Relaxed structures: BeSe

Shear strain was applied to BeSe between [1-100] and [11-20]. The strain is the decrease of the right angle between them, in hundredths of a radian. Only the atoms relaxed in the strained cells.

BeSe (P63mc), +1.5% shear strain between [1-100] and [11-20], relaxed in r2SCAN (VASP):
{"group": "P2_1", "cell": {"a": 3.619, "b": 6.01, "c": 3.643, "beta": 119.35}, "sites": [["Be", "2a", 0.3333, 0.9999, 0.6664], ["Se", "2a", 0.3333, 0.6262, 0.6692]]}

BeSe (P63mc), +1.5% shear strain between [1-100] and [11-20], relaxed in PBEsol (GPAW):
{"group": "P2_1", "cell": {"a": 3.6, "b": 5.977, "c": 3.624, "beta": 119.35}, "sites": [["Be", "2a", 0.3333, 0.9999, 0.6666], ["Se", "2a", 0.3333, 0.6262, 0.6692]]}

BeSe (P63mc), +3% shear strain between [1-100] and [11-20], relaxed in r2SCAN (VASP):
{"group": "P2_1", "cell": {"a": 3.596, "b": 6.01, "c": 3.643, "beta": 118.71}, "sites": [["Be", "2a", 0.3333, 0.9999, 0.6661], ["Se", "2a", 0.3331, 0.6262, 0.6716]]}

BeSe (P63mc), +3% shear strain between [1-100] and [11-20], relaxed in PBEsol (GPAW):
{"group": "P2_1", "cell": {"a": 3.577, "b": 5.977, "c": 3.624, "beta": 118.71}, "sites": [["Be", "2a", 0.3334, 0.9999, 0.6665], ["Se", "2a", 0.3331, 0.6262, 0.6717]]}

BeSe (P63mc), +4.5% shear strain between [1-100] and [11-20], relaxed in r2SCAN (VASP):
{"group": "P2_1", "cell": {"a": 3.572, "b": 6.01, "c": 3.644, "beta": 118.05}, "sites": [["Be", "2a", 0.3334, 0.9999, 0.6657], ["Se", "2a", 0.3327, 0.6262, 0.674]]}

BeSe (P63mc), +4.5% shear strain between [1-100] and [11-20], relaxed in PBEsol (GPAW):
{"group": "P2_1", "cell": {"a": 3.553, "b": 5.977, "c": 3.624, "beta": 118.05}, "sites": [["Be", "2a", 0.3334, 0.9999, 0.6664], ["Se", "2a", 0.3327, 0.6262, 0.6742]]}
